Relaxed structures: WMoS4

In WMoS4, every W atom was replaced by Ti or Nb. Each began in the structure of WMoS4, and the atoms and the lattice relaxed within its symmetry.

WMoS4 (P2/m), unstable to distortion according to a learned potential, relaxed in PBE+D3(BJ) (VASP):
{"group": "P2/m", "cell": {"a": 5.451, "b": 3.146, "c": 6.231, "beta": 106.99}, "sites": [["Mo", "1a", 0, 0, 0], ["S", "2m", 0.2441, 0, 0.7321], ["S", "2n", 0.2568, 0.5, 0.268], ["W", "1e", 0.5, 0.5, 0]]}

TiMoS4 (P2/m), held on the lattice of WMoS4, relaxed in PBE+D3(BJ) (VASP):
{"group": "P2/m", "cell": {"a": 5.451, "b": 3.146, "c": 6.231, "beta": 107.01}, "sites": [["Mo", "1a", 0, 0, 0], ["S", "2m", 0.2484, 0, 0.7397], ["S", "2n", 0.2569, 0.5, 0.262], ["Ti", "1e", 0.5, 0.5, 0]]}
